Crystal record: Sb4PO4Cl (C2/m)

This crystal was built from Bi4PO4Cl (C2/m; itself made from Bi2O2Se by substitution) by replacing Bi by Sb.

PBE: plane-wave DFT (Quantum ESPRESSO), gave the structure
HSE06@PBE: hybrid DFT (GPAW), at the PBE geometry
SevenNet-l3i5: machine-learned potential, relaxed for itself
PBEsol: plane-wave DFT (GPAW), at the PBE geometry

Computing times, on virtual CPUs of a shared server
Method | k-points | One run
PBE (Quantum ESPRESSO) | 9×9×4 | not given
PBEsol (GPAW) | 9×9×4 | 6.7 min on 6 CPUs
HSE06@PBE (GPAW) | 5×5×2 | 12 min on 8 CPUs
SevenNet-l3i5 | n/a | under 1 s on 1 CPU
One run is the wall time to compute the 10-atom cell from scratch, at fixed geometry with those k-points, plus any analysis of its bands, orbitals and charges, which differs between methods.

A machine-learned potential finds that this structure, once disturbed, distorts and gains at least 14 meV per atom. The formation energy's elemental references include orthorhombic P.

data_Sb4PO4Cl
_symmetry_space_group_name_H-M 'C2/m'
_symmetry_Int_Tables_number 12
_cell_length_a 12.232
_cell_length_b 3.763
_cell_length_c 8.05
_cell_angle_alpha 90
_cell_angle_beta 103.11
_cell_angle_gamma 90
loop_
_atom_site_label
_atom_site_fract_x
_atom_site_fract_y
_atom_site_fract_z
O1 0.7504 0 0.1082
O2 0.2562 0 0.3753
P1 0 0 0.5
Cl1 0 0 0
Sb1 0.3406 0 0.1533
Sb2 0.3719 0 0.61

Property | Method and value
Band gap (eV) | PBE gives 0.13, HSE06@PBE gives 0.65, PBEsol gives 0.04
Formation energy (eV/atom) | PBE gives −0.838, SevenNet-l3i5 gives −0.913
Volume per atom (Å³) | PBE gives 18.04, SevenNet-l3i5 gives 17.83
Bulk modulus (GPa) | SevenNet-l3i5 gives 42

The PBE gap is so narrow that the bands may be crossed or inverted.

At 0 K, SevenNet-l3i5 finds it unstable, with imaginary vibration at the zone centre (down to 35i cm⁻¹).